Sr2La2O5 (Cmce)

The starting structure is a calculated one from the Alexandria database (agm003315490).

HSE06: hybrid DFT, gave the structure
r2SCAN: meta-GGA DFT, relaxed for itself
MACE-MPA-0: machine-learned potential, relaxed for itself
r2SCAN+D3(BJ)-ATM: meta-GGA DFT, relaxed for itself

Computing times, on virtual CPUs of a shared AMD EPYC server
Method | k-points | One run
HSE06 | 4×4×3 | 70 s on 2 CPUs
r2SCAN | 4×4×3 | 53 s on 1 CPU
r2SCAN+D3(BJ)-ATM | 4×4×3 | 26 s on 1 CPU
MACE-MPA-0 | n/a | under 1 s on 1 CPU
One run is the wall time to compute the 18-atom cell from scratch, at fixed geometry with those k-points, plus any analysis of its bands, orbitals and charges, which differs between methods.

Orthorhombic, Cmce (No. 64), with a = 12.239 Å, b = 6.813 Å, c = 6.849 Å
O 4a (0, 0, 0), 16g (0.1295, 0.342, 0.151)
Sr 8d (0.2065, 0, 0)
La 8f (0, 0.168, 0.332)

Sr has 7 O at 2.50 to 2.78 Å; La has 8 O at 2.34 to 2.73 Å.

Property | Method and value
Band gap (eV) | HSE06 gives 4.95, r2SCAN gives 3.92, r2SCAN+D3(BJ)-ATM gives 3.93
Formation energy (eV/atom) | HSE06 gives −3.107, r2SCAN gives −3.312, MACE-MPA-0 gives −3.191, r2SCAN+D3(BJ)-ATM gives −3.363
Volume per atom (Å³) | HSE06 gives 15.86, r2SCAN gives 15.95, MACE-MPA-0 gives 16.17, r2SCAN+D3(BJ)-ATM gives 15.81
Bulk modulus (GPa) | MACE-MPA-0 gives 100
Harmonic-mean electron mass (m_e) | r2SCAN gives 1.308, r2SCAN+D3(BJ)-ATM gives 1.313
Shear modulus (GPa) | MACE-MPA-0 gives 45
Debye temperature from elasticity (K) | MACE-MPA-0 gives 359
Highest TO phonon at Γ (cm⁻¹) | MACE-MPA-0 gives 486

In HSE06 the gap is direct.

At 0 K, PBEsol in a DFT program finds no imaginary vibration at the zone centre.